Relaxed structures: TeI

In TeI, every I atom was replaced by Cl or Br. Each began in the structure of TeI, and the atoms and the lattice relaxed within its symmetry.

TeI (P-1), relaxed in r2SCAN+D3(BJ) (VASP):
{"group": "P-1", "cell": {"a": 4.205, "b": 8.12, "c": 9.727, "alpha": 87.51, "beta": 77.52, "gamma": 75.0}, "sites": [["I", "2i", 0.3347, 0.7689, 0.5613], ["I", "2i", 0.4702, 0.8717, 0.1881], ["Te", "2i", 0.1192, 0.5796, 0.1823], ["Te", "2i", 0.2386, 0.6796, 0.8434]]}

TeI (started in P-1), relaxed in rev-vdW-DF2 (Quantum ESPRESSO) (doubtful: it relaxed to a cell whose proportions differ from the given one's by over 8%):
{"group": "C2/m", "cell": {"a": 15.544, "b": 4.219, "c": 12.077, "beta": 128.77}, "sites": [["I", "4i", 0.1081, 0, 0.4461], ["I", "4i", 0.1538, 0.5, 0.1894], ["Te", "4i", 0.0808, 0, 0.8418], ["Te", "4i", 0.1996, 0.5, 0.8161]]}

TeCl (P-1), relaxed in r2SCAN+D3(BJ) (VASP):
{"group": "P-1", "cell": {"a": 4.053, "b": 7.125, "c": 8.769, "alpha": 83.56, "beta": 76.66, "gamma": 73.49}, "sites": [["Cl", "2i", 0.1034, 0.2258, 0.5667], ["Cl", "2i", 0.3487, 0.1196, 0.1834], ["Te", "2i", 0.0681, 0.705, 0.1591], ["Te", "2i", 0.302, 0.5941, 0.8019]]}

TeCl (started in P-1), relaxed in rev-vdW-DF2 (Quantum ESPRESSO) (doubtful: it relaxed to a cell whose proportions differ from the given one's by over 8%):
{"group": "C2/m", "cell": {"a": 13.637, "b": 4.078, "c": 10.619, "beta": 126.72}, "sites": [["Cl", "4i", 0.1058, 0, 0.4381], ["Cl", "4i", 0.1475, 0.5, 0.1823], ["Te", "4i", 0.0683, 0, 0.8404], ["Te", "4i", 0.2, 0.5, 0.8013]]}

TeBr (P-1), relaxed in r2SCAN+D3(BJ) (VASP):
{"group": "P-1", "cell": {"a": 4.093, "b": 7.55, "c": 9.16, "alpha": 85.18, "beta": 77.1, "gamma": 74.29}, "sites": [["Br", "2i", 0.104, 0.2278, 0.5639], ["Br", "2i", 0.3461, 0.1226, 0.1852], ["Te", "2i", 0.0747, 0.6939, 0.157], ["Te", "2i", 0.3014, 0.5878, 0.8096]]}

TeBr (started in P-1), relaxed in rev-vdW-DF2 (Quantum ESPRESSO) (doubtful: it relaxed to a cell whose proportions differ from the given one's by over 8%):
{"group": "C2/m", "cell": {"a": 14.482, "b": 4.118, "c": 11.303, "beta": 128.05}, "sites": [["Br", "4i", 0.1069, 0, 0.4413], ["Br", "4i", 0.1504, 0.5, 0.1853], ["Te", "4i", 0.0742, 0, 0.8419], ["Te", "4i", 0.2002, 0.5, 0.8088]]}

TeBr (P-1), held on the lattice of TeI, relaxed in r2SCAN+D3(BJ) (VASP):
{"group": "P-1", "cell": {"a": 4.205, "b": 8.119, "c": 9.728, "alpha": 87.5, "beta": 77.53, "gamma": 75.0}, "sites": [["Br", "2i", 0.3265, 0.7586, 0.5886], ["Br", "2i", 0.4873, 0.8428, 0.183], ["Te", "2i", 0.1198, 0.5813, 0.1793], ["Te", "2i", 0.2355, 0.6788, 0.8503]]}

TeBr (P-1), held on the lattice of TeI, relaxed in rev-vdW-DF2 (Quantum ESPRESSO) (doubtful: it relaxed to a cell whose proportions differ from the given one's by over 8%):
{"group": "P-1", "cell": {"a": 4.219, "b": 8.053, "c": 9.653, "alpha": 85.53, "beta": 77.39, "gamma": 74.84}, "sites": [["Br", "2i", 0.0895, 0.2382, 0.5823], ["Br", "2i", 0.333, 0.1477, 0.1858], ["Te", "2i", 0.0849, 0.6792, 0.1514], ["Te", "2i", 0.2976, 0.5862, 0.8187]]}
